Relaxed structures: Be3MgO4

Biaxial strain was applied to Be3MgO4 in the (100) plane. Positive strain is tensile. The atoms and the rest of the lattice relaxed, so that the only stress is the imposed one.

Be3MgO4 (I-42m), -0.5% biaxial strain in the (100) plane, relaxed in r2SCAN (our DFT code):
{"group": "I222", "cell": {"a": 4.013, "b": 4.052, "c": 7.76}, "sites": [["Be", "2a", 0, 0, 0], ["Be", "4j", 0, 0.5, 0.2502], ["Mg", "2c", 0, 0, 0.5], ["O", "8k", 0.2225, 0.2227, 0.8639]]}

Be3MgO4 (I-42m), -0.5% biaxial strain in the (100) plane, relaxed in PBE (VASP):
{"group": "I222", "cell": {"a": 4.047, "b": 4.087, "c": 7.833}, "sites": [["Be", "2a", 0, 0, 0], ["Be", "4j", 0, 0.5, 0.2502], ["Mg", "2c", 0, 0, 0.5], ["O", "8k", 0.2223, 0.2225, 0.8638]]}

Be3MgO4 (I-42m), -0.5% biaxial strain in the (100) plane, relaxed in PBE+D3(BJ) (our DFT code):
{"group": "I222", "cell": {"a": 4.016, "b": 4.057, "c": 7.752}, "sites": [["Be", "2a", 0, 0, 0], ["Be", "4j", 0, 0.5, 0.2502], ["Mg", "2c", 0, 0, 0.5], ["O", "8k", 0.222, 0.2221, 0.8636]]}

Be3MgO4 (I-42m), -1% biaxial strain in the (100) plane, relaxed in r2SCAN (our DFT code):
{"group": "I222", "cell": {"a": 3.993, "b": 4.071, "c": 7.721}, "sites": [["Be", "2a", 0, 0, 0], ["Be", "4j", 0, 0.5, 0.2504], ["Mg", "2c", 0, 0, 0.5], ["O", "8k", 0.2224, 0.2226, 0.8639]]}

Be3MgO4 (I-42m), -1% biaxial strain in the (100) plane, relaxed in PBE (VASP):
{"group": "I222", "cell": {"a": 4.027, "b": 4.106, "c": 7.794}, "sites": [["Be", "2a", 0, 0, 0], ["Be", "4j", 0, 0.5, 0.2504], ["Mg", "2c", 0, 0, 0.5], ["O", "8k", 0.2222, 0.2224, 0.8638]]}

Be3MgO4 (I-42m), -1% biaxial strain in the (100) plane, relaxed in PBE+D3(BJ) (our DFT code):
{"group": "I222", "cell": {"a": 3.996, "b": 4.076, "c": 7.713}, "sites": [["Be", "2a", 0, 0, 0], ["Be", "4j", 0, 0.5, 0.2504], ["Mg", "2c", 0, 0, 0.5], ["O", "8k", 0.2218, 0.2221, 0.8635]]}

Be3MgO4 (I-42m), -1.5% biaxial strain in the (100) plane, relaxed in r2SCAN (our DFT code):
{"group": "I222", "cell": {"a": 3.973, "b": 4.09, "c": 7.682}, "sites": [["Be", "2a", 0, 0, 0], ["Be", "4j", 0, 0.5, 0.2506], ["Mg", "2c", 0, 0, 0.5], ["O", "8k", 0.2222, 0.2226, 0.8638]]}

Be3MgO4 (I-42m), -1.5% biaxial strain in the (100) plane, relaxed in PBE (VASP):
{"group": "I222", "cell": {"a": 4.006, "b": 4.125, "c": 7.755}, "sites": [["Be", "2a", 0, 0, 0], ["Be", "4j", 0, 0.5, 0.2507], ["Mg", "2c", 0, 0, 0.5], ["O", "8k", 0.222, 0.2223, 0.8637]]}

Be3MgO4 (I-42m), -1.5% biaxial strain in the (100) plane, relaxed in PBE+D3(BJ) (our DFT code):
{"group": "I222", "cell": {"a": 3.976, "b": 4.095, "c": 7.675}, "sites": [["Be", "2a", 0, 0, 0], ["Be", "4j", 0, 0.5, 0.2506], ["Mg", "2c", 0, 0, 0.5], ["O", "8k", 0.2216, 0.2221, 0.8635]]}

Be3MgO4 (I-42m), -1.5% biaxial strain in the (100) plane, other dimensions held, relaxed in r2SCAN (our DFT code):
{"group": "I222", "cell": {"a": 3.973, "b": 4.033, "c": 7.682}, "sites": [["Be", "2a", 0, 0, 0], ["Be", "4j", 0, 0.5, 0.2503], ["Mg", "2c", 0, 0, 0.5], ["O", "8k", 0.2223, 0.2225, 0.8637]]}

Be3MgO4 (I-42m), -1.5% biaxial strain in the (100) plane, other dimensions held, relaxed in PBE (VASP):
{"group": "I222", "cell": {"a": 4.006, "b": 4.067, "c": 7.755}, "sites": [["Be", "2a", 0, 0, 0], ["Be", "4j", 0, 0.5, 0.2503], ["Mg", "2c", 0, 0, 0.5], ["O", "8k", 0.222, 0.2223, 0.8636]]}

Be3MgO4 (I-42m), -1.5% biaxial strain in the (100) plane, other dimensions held, relaxed in PBE+D3(BJ) (our DFT code):
{"group": "I222", "cell": {"a": 3.976, "b": 4.037, "c": 7.675}, "sites": [["Be", "2a", 0, 0, 0], ["Be", "4j", 0, 0.5, 0.2503], ["Mg", "2c", 0, 0, 0.5], ["O", "8k", 0.2217, 0.222, 0.8634]]}
